Computed properties of Ca2Cd6SiGe (P4mm)

This crystal was built from CaCd3Si (P4/nmm; itself made from SrAu3Ge by substitution) by replacing 50% of the Si by Ge in an ordered pattern.

Method
Structure relaxed by PBEsol in the program GPAW. Relaxed separately: the machine-learned potential PET-MAD-S 1.6.

Computing times, on virtual CPUs of a shared server
Method | k-points | One run
PBEsol (GPAW) | 5×5×6 | 2.6 min on 2 CPUs
rSCAN (VASP) | 5×5×6 | not given
PET-MAD-S 1.6 | n/a | under 1 s on 1 CPU
One run is the wall time to compute the 10-atom cell from scratch, at fixed geometry with those k-points, plus any analysis of its bands, orbitals and charges, which differs between methods.

The density of states is a broadened average over interpolated bands, and can be 20% or more from the value at the Fermi level itself.

Properties
Property | Method and value
Formation energy (eV/atom) | PBEsol gives −0.178, PET-MAD-S 1.6 gives −0.166
Volume per atom (Å³) | PBEsol gives 22.75, PET-MAD-S 1.6 gives 23.30
Bulk modulus (GPa) | PET-MAD-S 1.6 gives 51
Density of states within 0.4 eV of E_F (states/eV per atom) | PBEsol gives 0.38

It has no band gap in PBEsol.

Stability
At 0 K, PET-MAD-S 1.6 finds a vibration that is very soft or unstable.

Structure
The crystal is tetragonal (P4mm). Its primitive cell in POSCAR format:
Ca2Cd6SiGe
1.0
6.1693 0 0
0 6.1693 0
0 0 5.9762
Ge Si Ca Cd
1 1 2 6
Direct
0.5 0 0.772
0 0.5 0.2264
0.5 0.5 0.0026
0 0 0.0026
0.2474 0.2526 0.4971
0.2474 0.7474 0.4971
0.7526 0.2526 0.4971
0.7526 0.7474 0.4971
0.5 0 0.2034
0 0.5 0.8045